Relaxed structures: Pt5NiP

In Pt5NiP, one P atom in 4 was replaced by As or Sb. All runs used one cell of 28 atoms, in which the atoms and the lattice relaxed.

Pt5NiP (P4/mmm), not the ground state, relaxed in PBEsol (doubtful):
{"group": "P4/mmm", "cell": {"a": 3.846, "c": 6.856}, "sites": [["Ni", "1a", 0, 0, 0], ["P", "1d", 0.5, 0.5, 0.5], ["Pt", "1c", 0.5, 0.5, 0], ["Pt", "4i", 0, 0.5, 0.2879]]}

As substituting for P in Pt5NiP (P4/mmm), 1 in 4, spin-polarized, relaxed in PBEsol (doubtful):
{"group": "I4/mmm", "cell": {"a": 7.711, "c": 13.814}, "sites": [["As", "2b", 0, 0, 0.5], ["Ni", "8f", 0.25, 0.25, 0.25], ["P", "2a", 0, 0, 0], ["P", "4c", 0, 0.5, 0], ["Pt", "4d", 0, 0.5, 0.25], ["Pt", "4e", 0, 0, 0.2489], ["Pt", "16n", 0, 0.2494, 0.1054], ["Pt", "16n", 0, 0.2537, 0.3896]]}

Sb substituting for P in Pt5NiP (P4/mmm), 1 in 4, not the ground state, relaxed in PBEsol (doubtful):
{"group": "I4/mmm", "cell": {"a": 7.696, "c": 14.136}, "sites": [["Ni", "8f", 0.25, 0.25, 0.25], ["P", "2a", 0, 0, 0], ["P", "4c", 0, 0.5, 0], ["Pt", "4d", 0, 0.5, 0.25], ["Pt", "4e", 0, 0, 0.2454], ["Pt", "16n", 0, 0.2495, 0.1035], ["Pt", "16n", 0, 0.2567, 0.3822], ["Sb", "2b", 0, 0, 0.5]]}
